Relaxed structures: Sc6IrCo5

In Sc6IrCo5, one Co atom in 15 (site 1 of 3) was replaced by Mn or Pt. All runs used one cell of 36 atoms, in which the atoms and the lattice relaxed.

Sc6IrCo5 (C2/m), spin-polarized, relaxed in PBEsol:
{"group": "C2/m", "cell": {"a": 4.383, "b": 13.133, "c": 6.188, "beta": 90.02}, "sites": [["Co", "2b", 0, 0.5, 0], ["Co", "4g", 0, 0.1662, 0], ["Co", "4h", 0, 0.1666, 0.5], ["Ir", "2d", 0, 0.5, 0.5], ["Sc", "4i", 0.0001, 0, 0.7551], ["Sc", "8j", 0, 0.3312, 0.7522]]}

Sc6IrCo5 (C2/m), spin-polarized, relaxed in r2SCAN (doubtful):
{"group": "C2/m", "cell": {"a": 4.466, "b": 13.392, "c": 6.304, "beta": 90.04}, "sites": [["Co", "2b", 0, 0.5, 0], ["Co", "4g", 0, 0.1661, 0], ["Co", "4h", 0, 0.1669, 0.5], ["Ir", "2d", 0, 0.5, 0.5], ["Sc", "4i", 0, 0, 0.7534], ["Sc", "8j", 0, 0.3317, 0.7513]]}

Mn substituting for Co (site 1 of 3) in Sc6IrCo5 (C2/m), 1 in 15, spin-polarized, relaxed in PBEsol:
{"group": "C2/m", "cell": {"a": 13.105, "b": 13.193, "c": 7.582, "beta": 124.82}, "sites": [["Co", "4g", 0, 0.3351, 0], ["Co", "4h", 0, 0.1673, 0.5], ["Co", "4i", 0.1657, 0.5, 0.3306], ["Co", "8j", 0.166, 0.1657, 0.3322], ["Co", "8j", 0.1666, 0.3337, 0.8325], ["Ir", "2d", 0, 0.5, 0.5], ["Ir", "4i", 0.1651, 0, 0.8366], ["Mn", "2a", 0, 0, 0], ["Sc", "4i", 0.0822, 0.5, 0.9185], ["Sc", "4i", 0.087, 0, 0.4212], ["Sc", "4i", 0.249, 0.5, 0.7435], ["Sc", "8j", 0.0832, 0.1716, 0.9168], ["Sc", "8j", 0.0843, 0.3313, 0.416], ["Sc", "8j", 0.2494, 0.3316, 0.251]]}

Mn substituting for Co (site 1 of 3) in Sc6IrCo5 (C2/m), 1 in 15, spin-polarized, relaxed in r2SCAN (doubtful):
{"group": "C2/m", "cell": {"a": 13.413, "b": 13.443, "c": 7.756, "beta": 125.05}, "sites": [["Co", "4g", 0, 0.3349, 0], ["Co", "4h", 0, 0.1677, 0.5], ["Co", "4i", 0.1659, 0.5, 0.3311], ["Co", "8j", 0.1639, 0.1634, 0.3281], ["Co", "8j", 0.1666, 0.3337, 0.8324], ["Ir", "2d", 0, 0.5, 0.5], ["Ir", "4i", 0.165, 0, 0.8377], ["Mn", "2a", 0, 0, 0], ["Sc", "4i", 0.0823, 0.5, 0.9184], ["Sc", "4i", 0.0872, 0, 0.4272], ["Sc", "4i", 0.2451, 0.5, 0.7416], ["Sc", "8j", 0.0842, 0.3316, 0.4165], ["Sc", "8j", 0.085, 0.1731, 0.9149], ["Sc", "8j", 0.2494, 0.332, 0.2513]]}

Pt substituting for Co (site 1 of 3) in Sc6IrCo5 (C2/m), 1 in 15, spin-polarized, relaxed in PBEsol:
{"group": "C2/m", "cell": {"a": 13.179, "b": 13.174, "c": 7.616, "beta": 125.14}, "sites": [["Co", "4g", 0, 0.3339, 0], ["Co", "4h", 0, 0.1668, 0.5], ["Co", "4i", 0.1667, 0.5, 0.3331], ["Co", "8j", 0.1665, 0.1661, 0.3332], ["Co", "8j", 0.1669, 0.334, 0.8329], ["Ir", "2d", 0, 0.5, 0.5], ["Ir", "4i", 0.1675, 0, 0.835], ["Pt", "2a", 0, 0, 0], ["Sc", "4i", 0.0812, 0.5, 0.9184], ["Sc", "4i", 0.0866, 0, 0.4227], ["Sc", "4i", 0.2471, 0.5, 0.7434], ["Sc", "8j", 0.0844, 0.1722, 0.9157], ["Sc", "8j", 0.0844, 0.3311, 0.4162], ["Sc", "8j", 0.2489, 0.3314, 0.2516]]}

Pt substituting for Co (site 1 of 3) in Sc6IrCo5 (C2/m), 1 in 15, spin-polarized, relaxed in r2SCAN (doubtful):
{"group": "C2/m", "cell": {"a": 13.412, "b": 13.429, "c": 7.752, "beta": 125.14}, "sites": [["Co", "4g", 0, 0.3337, 0], ["Co", "4h", 0, 0.1668, 0.5], ["Co", "4i", 0.1669, 0.5, 0.3335], ["Co", "8j", 0.1664, 0.166, 0.3329], ["Co", "8j", 0.1669, 0.3337, 0.8333], ["Ir", "2d", 0, 0.5, 0.5], ["Ir", "4i", 0.1675, 0, 0.8341], ["Pt", "2a", 0, 0, 0], ["Sc", "4i", 0.0817, 0.5, 0.9176], ["Sc", "4i", 0.0856, 0, 0.4222], ["Sc", "4i", 0.247, 0.5, 0.745], ["Sc", "8j", 0.084, 0.3316, 0.4166], ["Sc", "8j", 0.0846, 0.1711, 0.9154], ["Sc", "8j", 0.2493, 0.3316, 0.2511]]}
